Monoclinic Cu5Au5Sn2 from first principles

Cu5Au5Sn2 was derived from Au5Sn (R32) by making a 2 + 2 superlattice of Au and Cu (10-10) planes.

Our DFT code relaxed the cell in r2SCAN, with our DFT code's soft PAW datasets, plane waves to 500 eV, Gaussian smearing of 0.1 eV. A copy was also relaxed with the hybrid HSE06 (our DFT code), PBEsol (our DFT code) and the machine-learned potential SevenNet-0.

Computing times, on virtual CPUs of a shared AMD EPYC server
Method | k-points | One run
r2SCAN (our DFT code) | 7×4×3 | 4.2 min on 4 CPUs
PBEsol (our DFT code) | 7×4×3 | 4.5 min on 4 CPUs
OFR2 (VASP) | 7×4×3 | not given
HSE06 (our DFT code) | 7×4×3 | 4.6 min on 16 CPUs
SevenNet-0 | n/a | under 1 s on 1 CPU
One run is the wall time to compute the 24-atom cell from scratch, at fixed geometry with those k-points, plus any analysis of its bands, orbitals and charges, which differs between methods.

HSE06 tends to make a metal's bands too wide and its moments too large, so a GGA is often nearer to measurement. The density of states is a broadened average over interpolated bands, and can be 20% or more from the value at the Fermi level itself. The k-mesh alone can make changes of about 3% in the density of states, so its trend here is hardly resolved.

The crystal is monoclinic, P21 (No. 4), with a = 7.597 Å, b = 4.698 Å, c = 10.737 Å, β = 91.5°. Its sites are Sn 2a (0.246, 0.010, 0.1269), 2a (0.261, 0.056, 0.6132); Cu 2a (0.393, 0.512, 0.1992), 2a (0.053, 0.478, 0.5258), 2a (0.076, 0.650, 0.2996), 2a (0.575, 0.150, 0.0383), 2a (0.213, 0.159, 0.3644); Au 2a (0.545, 0.048, 0.2919), 2a (0.087, 0.517, 0.0493), 2a (0.907, 0.142, 0.2317), 2a (0.631, 0.131, 0.5584), 2a (0.287, 0.147, 0.8758).

Method | Formation energy (eV/atom) | Volume per atom (Å³) | Bulk modulus (GPa) | Density of states within 0.4 eV of E_F (states/eV per atom)
r2SCAN | 0.005 | 15.96 | n/a | 0.27
HSE06 | −0.055 | 16.13 | n/a | 0.23
PBEsol | −0.034 | 15.58 | n/a | 0.29
SevenNet-0 | −0.011 | 16.44 | 111 | n/a

It has no band gap in r2SCAN. It has none in HSE06 either.

At 0 K, SevenNet-0 finds no imaginary vibration in a supercell of 48 atoms.